Computed properties of ScAlTa2O8 (Cmmm)

The starting structure is that of AlTaO4 (Cmmm), with half of the Al replaced by Sc in one ordered arrangement.

HSE06: hybrid DFT (VASP), gave the structure
r2SCAN: meta-GGA DFT (VASP), relaxed for itself
MACE-MPA-0: machine-learned potential, relaxed for itself

Computing times, on virtual CPUs of a shared Intel Xeon server
Method | k-points | One run
HSE06 (VASP) | 4×4×3 | not given
r2SCAN (VASP) | 6×6×4 | not given
rSCAN (GPAW) | 6×6×4 | 7.8 min on 4 CPUs
MS1 (VASP) | 6×6×4 | not given
RS-DDH (VASP) | 3×3×3 | not given
MACE-MPA-0 | n/a | under 1 s on 1 CPU
One run is the wall time to compute the 12-atom cell from scratch, at fixed geometry with those k-points, plus any analysis of its bands, orbitals and charges, which differs between methods. One run of RS-DDH (VASP) leaves out the run for its permittivity. Semilocal runs correct the energies, forces and stresses of HSE06 (VASP) for a coarse k-mesh, and a single run's time leaves them out.

The HSE06 k-mesh is coarse, which can put its gap about 0.05 eV off.

Property | Method and value
Band gap (eV) | HSE06 gives 3.94, r2SCAN gives 2.79
Formation energy (eV/atom) | HSE06 gives −3.170, r2SCAN gives −3.320, MACE-MPA-0 gives −3.184
Volume per atom (Å³) | HSE06 gives 11.07, r2SCAN gives 11.11, MACE-MPA-0 gives 11.41
Bulk modulus (GPa) | MACE-MPA-0 gives 190
Harmonic-mean hole mass (m_e) | r2SCAN gives 1.95
Shear modulus (GPa) | MACE-MPA-0 gives 97

In HSE06 the gap is direct; the valence edge is mainly O p; the conduction edge is mainly Ta d.

At 0 K, PBEsol in the program VASP finds no imaginary vibration at the zone centre, though MACE-MPA-0 finds it unstable, with imaginary vibration in a supercell of 48 atoms (down to 27i cm⁻¹).

The crystal is orthorhombic (Cmmm). Its primitive cell in fractional coordinates:
a, b, c = 4.661, 4.661, 6.119 Å; α, β, γ = 90°, 90°, 92.18°
O 0.6977 0.6977 0.2714
O 0.8034 0.1966 0.5
O 0.1966 0.8034 0.5
O 0.3023 0.3023 0.2714
O 0.6977 0.6977 0.7286
O 0.8134 0.1866 0
O 0.1866 0.8134 0
O 0.3023 0.3023 0.7286
Al 0.5 0.5 0.5
Sc 0.5 0.5 0
Ta 0 0 0.2556
Ta 0 0 0.7444

Sc has 6 O at 2.10 Å; Ta has 6 O at 1.96 to 2.00 Å; Al has 6 O at 1.90 to 2.04 Å.